Relaxed structures: Sr2CaPt4Ga3

One point defect at a time was put into Sr2CaPt4Ga3: Sr vacancy; Pt vacancy (site 1 of 3). The perfect cell has 30 atoms. Its lattice was held, and the atoms relaxed.

Sr2CaPt4Ga3 (P-4m2), relaxed in r2SCAN:
{"group": "P-4m2", "cell": {"a": 4.324, "c": 11.253}, "sites": [["Ca", "1a", 0, 0, 0], ["Ga", "1b", 0.5, 0.5, 0], ["Ga", "2g", 0, 0.5, 0.3816], ["Pt", "1c", 0.5, 0.5, 0.5], ["Pt", "1d", 0, 0, 0.5], ["Pt", "2g", 0, 0.5, 0.156], ["Sr", "2g", 0, 0.5, 0.7327]]}

Sr2CaPt4Ga3 (P-4m2), relaxed in PBEsol:
{"group": "P-4m2", "cell": {"a": 4.233, "c": 11.387}, "sites": [["Ca", "1a", 0, 0, 0], ["Ga", "1b", 0.5, 0.5, 0], ["Ga", "2g", 0, 0.5, 0.3768], ["Pt", "1c", 0.5, 0.5, 0.5], ["Pt", "1d", 0, 0, 0.5], ["Pt", "2g", 0, 0.5, 0.1554], ["Sr", "2g", 0, 0.5, 0.7357]]}

A neutral Sr vacancy in Sr2CaPt4Ga3 (P-4m2), 30-atom cell, relaxed in r2SCAN:
29
Lattice="4.3236 4.3236 0 4.3236 -8.6472 0 0 0 -11.2528" pbc="T T T"
Ca 4.323 -0.003 -11.233
Ca 3.99 -4.63 -10.855
Ca 0.332 0.301 -10.857
Pt 6.485 -4.325 -9.674
Pt 2.01 -3.59 -9.305
Pt 2.312 -0.739 -9.305
Sr 4.631 -2.098 -8.227
Sr 4.014 2.093 -8.227
Ga 6.484 -4.326 -7.097
Ga 2.256 -4.29 -6.924
Ga 2.066 -0.039 -6.924
Pt 6.47 -6.482 -5.658
Pt 6.499 -2.171 -5.658
Pt 4.401 -4.342 -5.639
Pt 8.568 -4.31 -5.639
Pt 2.161 -2.165 -5.582
Pt 4.323 -0.003 -5.618
Ga 4.323 -6.488 -4.31
Ga 4.334 -2.179 -4.3
Ga 4.311 2.174 -4.3
Sr 6.485 -4.326 -3.1
Sr 2.15 0.038 -3.02
Sr 6.495 -0.044 -3.02
Pt 4.323 -6.487 -1.749
Pt 4.275 -2.301 -1.737
Pt 4.37 2.294 -1.737
Ga 6.61 -6.033 -0.375
Ga 6.359 -2.62 -0.376
Ga 2.161 -2.165 -0.239

A neutral Sr vacancy in Sr2CaPt4Ga3 (P-4m2), 30-atom cell, relaxed in PBEsol:
29
Lattice="4.233 4.233 0 4.2323 -8.4653 0 0 0 -11.3874" pbc="T T T"
Ca 4.232 -0.002 -11.379
Ca 3.901 -4.54 -10.989
Ca 0.33 0.304 -10.986
Pt 6.348 -4.236 -9.76
Pt 1.957 -3.525 -9.447
Pt 2.274 -0.713 -9.447
Sr 4.537 -2.06 -8.347
Sr 3.927 2.055 -8.347
Ga 6.348 -4.235 -7.196
Ga 2.216 -4.199 -7.082
Ga 2.015 -0.038 -7.082
Pt 6.338 -6.356 -5.713
Pt 4.289 -4.237 -5.699
Pt 8.407 -4.233 -5.699
Pt 2.115 -2.119 -5.66
Pt 6.358 -2.114 -5.713
Pt 4.232 -0.002 -5.703
Ga 4.232 -6.352 -4.31
Ga 4.231 -2.12 -4.297
Ga 4.233 2.115 -4.297
Sr 6.348 -4.235 -3.127
Sr 2.111 0.045 -3.02
Sr 6.353 -0.049 -3.021
Pt 4.231 -6.352 -1.763
Pt 4.172 -2.265 -1.762
Pt 4.292 2.26 -1.762
Ga 6.471 -5.879 -0.381
Ga 6.226 -2.591 -0.38
Ga 2.115 -2.119 -0.239

A neutral Pt vacancy (site 1 of 3) in Sr2CaPt4Ga3 (P-4m2), 30-atom cell, relaxed in r2SCAN:
{"group": "C222", "cell": {"a": 6.114, "b": 18.343, "c": 11.253}, "sites": [["Ca", "2b", 0, 0.5, 0], ["Ca", "4g", 0, 0.1635, 0], ["Ga", "2a", 0, 0, 0], ["Ga", "4g", 0, 0.3314, 0], ["Ga", "4k", 0.25, 0.25, 0.6231], ["Ga", "8l", 0.2325, 0.0814, 0.3946], ["Pt", "2c", 0, 0.5, 0.5], ["Pt", "4h", 0, 0.1721, 0.5], ["Pt", "4h", 0, 0.334, 0.5], ["Pt", "4k", 0.25, 0.25, 0.8481], ["Pt", "8l", 0.237, 0.0788, 0.1648], ["Sr", "4k", 0.25, 0.25, 0.2653], ["Sr", "8l", 0.239, 0.4164, 0.7285]]}

A neutral Pt vacancy (site 1 of 3) in Sr2CaPt4Ga3 (P-4m2), 30-atom cell, relaxed in PBEsol:
{"group": "C222", "cell": {"a": 5.986, "b": 17.957, "c": 11.387}, "sites": [["Ca", "2b", 0, 0.5, 0], ["Ca", "4g", 0, 0.1641, 0], ["Ga", "2a", 0, 0, 0], ["Ga", "4g", 0, 0.3319, 0], ["Ga", "4k", 0.25, 0.25, 0.6259], ["Ga", "8l", 0.2282, 0.0797, 0.3906], ["Pt", "2c", 0, 0.5, 0.5], ["Pt", "4h", 0, 0.1718, 0.5], ["Pt", "4h", 0, 0.3349, 0.5], ["Pt", "4k", 0.25, 0.25, 0.8472], ["Pt", "8l", 0.2359, 0.0787, 0.1639], ["Sr", "4k", 0.25, 0.25, 0.2638], ["Sr", "8l", 0.2355, 0.4158, 0.7319]]}
